Relaxed structures: SnPtSe4

In SnPtSe4, one Se atom in 16 (next to 3 Sn) was replaced by Cl, I or Bi. All runs used one cell of 24 atoms, in which the atoms and the lattice relaxed.

Cl substituting for Se (next to 3 Sn) in SnPtSe4 (P-3m1), 1 in 16, relaxed in PBE+D3(BJ) (VASP):
{"group": "P3m1", "cell": {"a": 7.624, "c": 10.874}, "sites": [["Cl", "1a", 0, 0, 0.3552], ["Pt", "1c", "2/3", "1/3", 0.0005], ["Pt", "3d", 0.1666, 0.3332, 0.9992], ["Se", "1a", 0, 0, 0.8838], ["Se", "1b", "1/3", "2/3", 0.1147], ["Se", "1b", "1/3", "2/3", 0.657], ["Se", "3d", 0.0012, 0.5006, 0.3485], ["Se", "3d", 0.33, 0.165, 0.646], ["Se", "3d", 0.3331, 0.1666, 0.1155], ["Se", "3d", 0.5009, 0.0017, 0.8838], ["Sn", "1c", "2/3", "1/3", 0.4967], ["Sn", "3d", 0.1727, 0.3453, 0.5045]]}

I substituting for Se (next to 3 Sn) in SnPtSe4 (P-3m1), 1 in 16, relaxed in PBE+D3(BJ) (VASP):
{"group": "P3m1", "cell": {"a": 7.641, "c": 11.178}, "sites": [["I", "1a", 0, 0, 0.335], ["Pt", "1c", "2/3", "1/3", 0.992], ["Pt", "3d", 0.1668, 0.3336, 0.9946], ["Se", "1a", 0, 0, 0.8821], ["Se", "1b", "1/3", "2/3", 0.1079], ["Se", "1b", "1/3", "2/3", 0.6623], ["Se", "3d", 0.0007, 0.5003, 0.8816], ["Se", "3d", 0.0026, 0.5013, 0.3613], ["Se", "3d", 0.3359, 0.1679, 0.6495], ["Se", "3d", 0.3368, 0.1684, 0.1058], ["Sn", "1c", "2/3", "1/3", 0.501], ["Sn", "3d", 0.1733, 0.3466, 0.5138]]}

Bi substituting for Se (next to 3 Sn) in SnPtSe4 (P-3m1), 1 in 16, relaxed in PBE+D3(BJ) (VASP):
{"group": "P3m1", "cell": {"a": 7.677, "c": 10.694}, "sites": [["Bi", "1a", 0, 0, 0.3195], ["Pt", "1c", "2/3", "1/3", 0.9989], ["Pt", "3d", 0.1669, 0.3338, 0.9975], ["Se", "1a", 0, 0, 0.8794], ["Se", "1b", "1/3", "2/3", 0.1151], ["Se", "1b", "1/3", "2/3", 0.6523], ["Se", "3d", 0.0003, 0.5001, 0.352], ["Se", "3d", 0.3314, 0.1657, 0.1145], ["Se", "3d", 0.3421, 0.1711, 0.6581], ["Se", "3d", 0.5002, 0.0004, 0.8821], ["Sn", "1c", "2/3", "1/3", 0.4986], ["Sn", "3d", 0.1657, 0.3315, 0.5078]]}
